Relaxed structures: Hg3Be5S7Se

Biaxial strain was applied to Hg3Be5S7Se in the (10-10) plane. Positive strain is tensile. Indices refer to the conventional cell of the ordered crystal (P3m1). The atoms and the rest of the lattice relaxed, so that the only stress is the imposed one.

Hg3Be5S7Se (P3m1), +0.8% biaxial strain in the (10-10) plane, relaxed in HSE06 (VASP):
{"group": "Cm", "cell": {"a": 6.341, "b": 3.715, "c": 25.416, "beta": 90.05}, "sites": [["Be", "2a", 0.1669, 0.5, 0.1317], ["Be", "2a", 0.3332, 0, 0.8741], ["Be", "2a", 0.3338, 0, 0.3579], ["Be", "2a", 0.4984, 0.5, 0.7658], ["Be", "2a", 0.4994, 0.5, 0.2499], ["Hg", "2a", 0.1656, 0.5, 0.6422], ["Hg", "2a", 0.4993, 0.5, 0.0083], ["Hg", "2a", 0.4996, 0.5, 0.492], ["S", "2a", 0.0002, 0, 0.3315], ["S", "2a", 0.0002, 0, 0.106], ["S", "2a", 0.0018, 0, 0.5889], ["S", "2a", 0.1649, 0.5, 0.74], ["S", "2a", 0.3358, 0, 0.9554], ["S", "2a", 0.3363, 0, 0.4393], ["S", "2a", 0.4997, 0.5, 0.8477], ["Se", "2a", 0.1649, 0.5, 0.2191]]}

Hg3Be5S7Se (P3m1), +0.8% biaxial strain in the (10-10) plane, relaxed in PBEsol (VASP):
{"group": "Cm", "cell": {"a": 6.297, "b": 3.69, "c": 25.359, "beta": 90.02}, "sites": [["Be", "2a", 0.1665, 0.5, 0.1311], ["Be", "2a", 0.3337, 0, 0.8738], ["Be", "2a", 0.3338, 0, 0.3577], ["Be", "2a", 0.4986, 0.5, 0.7655], ["Be", "2a", 0.4992, 0.5, 0.2498], ["Hg", "2a", 0.1658, 0.5, 0.6428], ["Hg", "2a", 0.4991, 0.5, 0.4926], ["Hg", "2a", 0.4996, 0.5, 0.0087], ["S", "2a", 0.0004, 0, 0.1061], ["S", "2a", 0.0021, 0, 0.5889], ["S", "2a", 0.1647, 0.5, 0.7402], ["S", "2a", 0.3361, 0, 0.4392], ["S", "2a", 0.3362, 0, 0.9553], ["S", "2a", 0.4998, 0.5, 0.8477], ["S", "2a", 0.4999, 0.5, 0.3316], ["Se", "2a", 0.1645, 0.5, 0.2189]]}

Hg3Be5S7Se (P3m1), +0.8% biaxial strain in the (10-10) plane, relaxed in r2SCAN (VASP):
{"group": "Cm", "cell": {"a": 6.344, "b": 3.716, "c": 25.557, "beta": 90.03}, "sites": [["Be", "2a", 0.1669, 0.5, 0.1316], ["Be", "2a", 0.3333, 0, 0.8742], ["Be", "2a", 0.3338, 0, 0.3579], ["Be", "2a", 0.4984, 0.5, 0.7659], ["Be", "2a", 0.4993, 0.5, 0.25], ["Hg", "2a", 0.1659, 0.5, 0.6427], ["Hg", "2a", 0.499, 0.5, 0.4925], ["Hg", "2a", 0.4992, 0.5, 0.0088], ["S", "2a", 0.0002, 0, 0.3313], ["S", "2a", 0.0004, 0, 0.106], ["S", "2a", 0.0021, 0, 0.5886], ["S", "2a", 0.1648, 0.5, 0.74], ["S", "2a", 0.3359, 0, 0.9551], ["S", "2a", 0.3361, 0, 0.439], ["S", "2a", 0.4998, 0.5, 0.8475], ["Se", "2a", 0.1648, 0.5, 0.2188]]}

Hg3Be5S7Se (P3m1), +1.6% biaxial strain in the (10-10) plane, relaxed in HSE06 (VASP):
{"group": "Cm", "cell": {"a": 6.303, "b": 3.744, "c": 25.618, "beta": 90.11}, "sites": [["Be", "2a", 0.1672, 0.5, 0.1318], ["Be", "2a", 0.3329, 0, 0.8742], ["Be", "2a", 0.3347, 0, 0.3582], ["Be", "2a", 0.4964, 0.5, 0.7659], ["Be", "2a", 0.4992, 0.5, 0.2501], ["Hg", "2a", 0, 0, 0.4921], ["Hg", "2a", 0.1636, 0.5, 0.6422], ["Hg", "2a", 0.4985, 0.5, 0.0083], ["S", "2a", 0.0005, 0, 0.1058], ["S", "2a", 0.0009, 0, 0.3315], ["S", "2a", 0.0027, 0, 0.5888], ["S", "2a", 0.1627, 0.5, 0.7398], ["S", "2a", 0.338, 0, 0.9554], ["S", "2a", 0.3398, 0, 0.4394], ["S", "2a", 0.4991, 0.5, 0.8476], ["Se", "2a", 0.1636, 0.5, 0.219]]}

Hg3Be5S7Se (P3m1), +1.6% biaxial strain in the (10-10) plane, relaxed in PBEsol (VASP):
{"group": "Cm", "cell": {"a": 6.256, "b": 3.719, "c": 25.561, "beta": 90.06}, "sites": [["Be", "2a", 0.1663, 0.5, 0.1312], ["Be", "2a", 0.3339, 0, 0.874], ["Be", "2a", 0.3345, 0, 0.358], ["Be", "2a", 0.4972, 0.5, 0.7656], ["Be", "2a", 0.4986, 0.5, 0.25], ["Hg", "2a", 0.1645, 0.5, 0.6428], ["Hg", "2a", 0.4987, 0.5, 0.4927], ["Hg", "2a", 0.4989, 0.5, 0.0087], ["S", "2a", 0.0006, 0, 0.1058], ["S", "2a", 0.0037, 0, 0.5888], ["S", "2a", 0.1628, 0.5, 0.7399], ["S", "2a", 0.3389, 0, 0.9552], ["S", "2a", 0.3393, 0, 0.4393], ["S", "2a", 0.4995, 0.5, 0.8476], ["S", "2a", 0.5, 0.5, 0.3315], ["Se", "2a", 0.1625, 0.5, 0.2188]]}

Hg3Be5S7Se (P3m1), +1.6% biaxial strain in the (10-10) plane, relaxed in r2SCAN (VASP):
{"group": "Cm", "cell": {"a": 6.304, "b": 3.746, "c": 25.76, "beta": 90.08}, "sites": [["Be", "2a", 0.1671, 0.5, 0.1317], ["Be", "2a", 0.3332, 0, 0.8743], ["Be", "2a", 0.3344, 0, 0.3582], ["Be", "2a", 0.4968, 0.5, 0.766], ["Be", "2a", 0.4988, 0.5, 0.2501], ["Hg", "2a", 0.1644, 0.5, 0.6427], ["Hg", "2a", 0.4985, 0.5, 0.0088], ["Hg", "2a", 0.4986, 0.5, 0.4926], ["S", "2a", 0.0006, 0, 0.3312], ["S", "2a", 0.0006, 0, 0.1058], ["S", "2a", 0.0037, 0, 0.5885], ["S", "2a", 0.1629, 0.5, 0.7398], ["S", "2a", 0.3384, 0, 0.9551], ["S", "2a", 0.3392, 0, 0.439], ["S", "2a", 0.4995, 0.5, 0.8474], ["Se", "2a", 0.1632, 0.5, 0.2187]]}

Hg3Be5S7Se (P3m1), +2.4% biaxial strain in the (10-10) plane, relaxed in HSE06 (VASP):
{"group": "Cm", "cell": {"a": 6.265, "b": 3.774, "c": 25.82, "beta": 90.18}, "sites": [["Be", "2a", 0.1674, 0.5, 0.1319], ["Be", "2a", 0.3326, 0, 0.8744], ["Be", "2a", 0.3354, 0, 0.3584], ["Be", "2a", 0.4947, 0.5, 0.766], ["Be", "2a", 0.499, 0.5, 0.2502], ["Hg", "2a", 0.0001, 0, 0.4922], ["Hg", "2a", 0.1621, 0.5, 0.6421], ["Hg", "2a", 0.4977, 0.5, 0.0082], ["S", "2a", 0.0006, 0, 0.1056], ["S", "2a", 0.0015, 0, 0.3314], ["S", "2a", 0.004, 0, 0.5888], ["S", "2a", 0.1608, 0.5, 0.7395], ["S", "2a", 0.3403, 0, 0.9554], ["S", "2a", 0.3431, 0, 0.4394], ["S", "2a", 0.4987, 0.5, 0.8475], ["Se", "2a", 0.1622, 0.5, 0.2189]]}

Hg3Be5S7Se (P3m1), +2.4% biaxial strain in the (10-10) plane, relaxed in PBEsol (VASP):
{"group": "Cm", "cell": {"a": 6.217, "b": 3.748, "c": 25.762, "beta": 90.11}, "sites": [["Be", "2a", 0.166, 0.5, 0.1314], ["Be", "2a", 0.3343, 0, 0.8742], ["Be", "2a", 0.3351, 0, 0.3582], ["Be", "2a", 0.4961, 0.5, 0.7657], ["Be", "2a", 0.4978, 0.5, 0.2501], ["Hg", "2a", 0.1634, 0.5, 0.6427], ["Hg", "2a", 0.4982, 0.5, 0.4928], ["Hg", "2a", 0.4984, 0.5, 0.0087], ["S", "2a", 0.0007, 0, 0.1056], ["S", "2a", 0.0054, 0, 0.5886], ["S", "2a", 0.161, 0.5, 0.7397], ["S", "2a", 0.3416, 0, 0.9552], ["S", "2a", 0.3422, 0, 0.4393], ["S", "2a", 0.4993, 0.5, 0.8474], ["S", "2a", 0.4999, 0.5, 0.3315], ["Se", "2a", 0.1605, 0.5, 0.2187]]}

Hg3Be5S7Se (P3m1), +2.4% biaxial strain in the (10-10) plane, relaxed in r2SCAN (VASP):
{"group": "Cm", "cell": {"a": 6.267, "b": 3.775, "c": 25.963, "beta": 90.14}, "sites": [["Be", "2a", 0.1672, 0.5, 0.1319], ["Be", "2a", 0.3331, 0, 0.8745], ["Be", "2a", 0.3351, 0, 0.3584], ["Be", "2a", 0.4952, 0.5, 0.7661], ["Be", "2a", 0.4984, 0.5, 0.2503], ["Hg", "2a", 0.1631, 0.5, 0.6426], ["Hg", "2a", 0.4976, 0.5, 0.0088], ["Hg", "2a", 0.4983, 0.5, 0.4926], ["S", "2a", 0.0008, 0, 0.1056], ["S", "2a", 0.001, 0, 0.3312], ["S", "2a", 0.0051, 0, 0.5884], ["S", "2a", 0.1611, 0.5, 0.7396], ["S", "2a", 0.3408, 0, 0.9551], ["S", "2a", 0.3424, 0, 0.439], ["S", "2a", 0.4991, 0.5, 0.8473], ["Se", "2a", 0.1616, 0.5, 0.2187]]}

Hg3Be5S7Se (P3m1), +2.4% biaxial strain in the (10-10) plane, other dimensions held, relaxed in HSE06 (VASP):
{"group": "Cm", "cell": {"a": 6.383, "b": 3.774, "c": 25.82, "beta": 90.0}, "sites": [["Be", "2a", 0.1678, 0.5, 0.1318], ["Be", "2a", 0.3322, 0, 0.8744], ["Be", "2a", 0.3339, 0, 0.3587], ["Be", "2a", 0.497, 0.5, 0.7659], ["Be", "2a", 0.4996, 0.5, 0.2503], ["Hg", "2a", 0.1646, 0.5, 0.6416], ["Hg", "2a", 0.4983, 0.5, 0.0078], ["Hg", "2a", 0.4995, 0.5, 0.4919], ["S", "2a", 0.0004, 0, 0.1055], ["S", "2a", 0.0009, 0, 0.3317], ["S", "2a", 0.0027, 0, 0.5889], ["S", "2a", 0.164, 0.5, 0.7394], ["S", "2a", 0.3368, 0, 0.9556], ["S", "2a", 0.3383, 0, 0.4399], ["S", "2a", 0.4992, 0.5, 0.8475], ["Se", "2a", 0.1647, 0.5, 0.2191]]}

Hg3Be5S7Se (P3m1), +2.4% biaxial strain in the (10-10) plane, other dimensions held, relaxed in PBEsol (VASP):
{"group": "Cm", "cell": {"a": 6.34, "b": 3.748, "c": 25.762, "beta": 90.0}, "sites": [["Be", "2a", 0.1668, 0.5, 0.1313], ["Be", "2a", 0.3332, 0, 0.8742], ["Be", "2a", 0.334, 0, 0.3585], ["Be", "2a", 0.4976, 0.5, 0.7655], ["Be", "2a", 0.499, 0.5, 0.2502], ["Hg", "2a", 0.1649, 0.5, 0.6421], ["Hg", "2a", 0.4989, 0.5, 0.0082], ["Hg", "2a", 0.4992, 0.5, 0.4926], ["S", "2a", 0.0002, 0, 0.3318], ["S", "2a", 0.0004, 0, 0.1055], ["S", "2a", 0.0029, 0, 0.5889], ["S", "2a", 0.1639, 0.5, 0.7396], ["S", "2a", 0.3375, 0, 0.9555], ["S", "2a", 0.3381, 0, 0.4398], ["S", "2a", 0.4995, 0.5, 0.8475], ["Se", "2a", 0.1638, 0.5, 0.2189]]}

Hg3Be5S7Se (P3m1), +2.4% biaxial strain in the (10-10) plane, other dimensions held, relaxed in r2SCAN (VASP):
{"group": "Cm", "cell": {"a": 6.386, "b": 3.775, "c": 25.963, "beta": 90.0}, "sites": [["Be", "2a", 0.1677, 0.5, 0.1318], ["Be", "2a", 0.3325, 0, 0.8745], ["Be", "2a", 0.3338, 0, 0.3586], ["Be", "2a", 0.4972, 0.5, 0.766], ["Be", "2a", 0.4992, 0.5, 0.2503], ["Hg", "2a", 0.1652, 0.5, 0.6421], ["Hg", "2a", 0.4983, 0.5, 0.0083], ["Hg", "2a", 0.4987, 0.5, 0.4923], ["S", "2a", 0.0005, 0, 0.1056], ["S", "2a", 0.0007, 0, 0.3314], ["S", "2a", 0.0032, 0, 0.5886], ["S", "2a", 0.1641, 0.5, 0.7395], ["S", "2a", 0.337, 0, 0.9553], ["S", "2a", 0.338, 0, 0.4395], ["S", "2a", 0.4994, 0.5, 0.8473], ["Se", "2a", 0.1644, 0.5, 0.2189]]}
